Relaxed structures: MoVC2

The outermost plane of C on both faces of a (10-10) film of MoVC2 was replaced by B, Si or Ge. The film has 16 atoms in its cell. They relaxed, at the in-plane lattice that an earlier step gave it.

A (10-10) film of MoVC2, about 10 Å thick, relaxed in PBEsol:
16
Lattice="2.8669 0 0 0 5.4582 0 0 0 22.0983" pbc="T T F"
C 0 4.039 6.787
V 1.433 2.821 7.381
Mo 1.433 5.403 7.379
C 0 1.448 8.121
C 1.433 4.084 8.99
Mo 0 0.064 9.798
V 0 2.759 9.823
C 1.433 1.484 10.655
C 0 4.074 11.443
Mo 1.433 0.036 12.3
V 1.433 2.799 12.276
C 0 1.473 13.108
C 1.433 4.11 13.977
Mo 0 0.154 14.719
V 0 2.737 14.717
C 1.433 1.519 15.311

A (10-10) film of MoVC2, about 10 Å thick, with B for the outermost C, relaxed in PBEsol:
16
Lattice="2.8669 0 0 0 5.4582 0 0 0 21.5488" pbc="T T F"
B 0 4.038 6.306
Mo 1.433 5.435 7.148
V 1.433 2.755 7.175
C 0 1.448 7.723
C 1.433 4.058 8.692
Mo 0 0.048 9.514
V 0 2.765 9.6
C 1.433 1.465 10.385
C 0 4.093 11.164
V 1.433 2.793 11.948
Mo 1.433 0.051 12.035
C 0 1.499 12.857
C 1.433 4.11 13.826
Mo 0 0.122 14.401
V 0 2.803 14.374
B 1.433 1.519 15.242

A (10-10) film of MoVC2, about 10 Å thick, with Si for the outermost C, relaxed in PBEsol:
16
Lattice="2.8669 0 0 0 5.4582 0 0 0 21.5488" pbc="T T F"
Si 0 4.084 5.616
Mo 1.433 0.041 7.176
V 1.433 2.756 7.198
C 0 1.473 7.796
C 1.433 4.087 8.664
Mo 0 0.051 9.559
V 0 2.774 9.566
C 1.433 1.487 10.362
C 0 4.071 11.187
Mo 1.433 0.049 11.99
V 1.433 2.784 11.983
C 0 1.471 12.884
C 1.433 4.085 13.753
Mo 0 0.059 14.373
V 0 2.802 14.35
Si 1.433 1.474 15.933

A (10-10) film of MoVC2, about 10 Å thick, with Ge for the outermost C, relaxed in PBEsol:
16
Lattice="2.8669 0 0 0 5.4582 0 0 0 21.5488" pbc="T T F"
Ge 0 4.063 5.447
Mo 1.433 0.02 7.176
V 1.433 2.756 7.221
C 0 1.462 7.768
C 1.433 4.083 8.678
Mo 0 0.051 9.556
V 0 2.775 9.57
C 1.433 1.483 10.361
C 0 4.074 11.188
Mo 1.433 0.048 11.993
V 1.433 2.783 11.979
C 0 1.474 12.871
C 1.433 4.096 13.781
V 0 2.802 14.328
Mo 0 0.079 14.373
Ge 1.433 1.495 16.102
